Relaxed structures: CoPtCu

The amount of Ag in CoPtCu was varied, by putting it in place of one Cu atom in cells of 27 and 12 atoms. In each cell the atoms and the lattice relaxed.

Ag substituting for Cu in CoPtCu (P3m1), 11.1% Ag, spin-polarized, relaxed in PBEsol (VASP):
{"group": "R3m", "cell": {"a": 7.947, "c": 18.916}, "sites": [["Ag", "3a", 0, 0, 0.0082], ["Co", "9b", 0.213, 0.4259, 0.7769], ["Co", "9b", 0.2197, 0.1099, 0.4414], ["Co", "9b", 0.2213, 0.1106, 0.7758], ["Cu", "3a", 0, 0, 0.336], ["Cu", "3a", 0, 0, 0.6707], ["Cu", "18c", 0.0002, 0.3391, 0.0037], ["Pt", "9b", 0.1105, 0.5552, 0.5542], ["Pt", "9b", 0.111, 0.222, 0.5538], ["Pt", "9b", 0.1111, 0.2221, 0.219]]}

Ag substituting for Cu in CoPtCu (P3m1), 25% Ag, spin-polarized, relaxed in PBEsol (VASP):
{"group": "P3m1", "cell": {"a": 5.311, "c": 6.377}, "sites": [["Ag", "1a", 0, 0, 0.3523], ["Co", "1c", "2/3", "1/3", 0.6556], ["Co", "3d", 0.1783, 0.3566, 0.6653], ["Cu", "3d", 0.501, 0.002, 0.3438], ["Pt", "1b", "1/3", "2/3", 0.0044], ["Pt", "3d", 0.3346, 0.1673, 0.9868]]}
